Trigonal HgGeSbBi from first principles

This crystal was derived from ZnGeSbBi (R3m; itself made from GaBi by substitution) by replacing Zn by Hg.

Method
The geometry is from PBEsol (VASP, 500 eV cutoff) under symmetry constraints. Values from the machine-learned potential MACE-MPA-0 follow a separate relaxation.

Computing times, on virtual CPUs of a shared server
Method | k-points | One run
PBEsol (VASP) | 10×10×10 | 4.2 min on 1 CPU
r2SCAN (VASP) | 10×10×10 | 8.5 min on 4 CPUs
MACE-MPA-0 | n/a | under 1 s on 1 CPU
One run is the wall time to compute the 4-atom cell from scratch, at fixed geometry with those k-points, plus any analysis of its bands, orbitals and charges, which differs between methods.

A machine-learned potential finds that this structure, once disturbed, distorts and gains at least 16 meV per atom. The density of states is a broadened average over interpolated bands, and can be 20% or more from the value at the Fermi level itself. The Fermi velocity is from interpolated bands, which at times puts it 10 to 20% too low.

Properties
Property | PBEsol | MACE-MPA-0
Formation energy (eV/atom) | 0.173 | 0.159
Volume per atom (Å³) | 33.04 | 34.79
Bulk modulus (GPa) | n/a | 36
Density of states at E_F (states/eV per atom) | 0.29 | n/a
Mean Fermi velocity (10⁵ m/s) | 5.2 | n/a

It has no band gap in PBEsol.

Stability
At 0 K, MACE-MPA-0 finds no imaginary vibration in a supercell of 32 atoms. In PBEsol it is unstable against its elements.

Structure
The crystal is trigonal (R3m). Its primitive cell in JSON:
{"lattice_angstrom": [[2.2923, -3.9704, 0.0], [4.5846, 0.0, 0.0], [-2.2923, -1.3235, 7.2596]], "species": ["Hg", "Ge", "Sb", "Bi"], "fractional": [[0.8636, 0.2728, 0.4092], [0.3824, 0.2352, 0.8529], [0.5037, 0.9926, 0.489], [0.0004, 0.9993, 0.9989]]}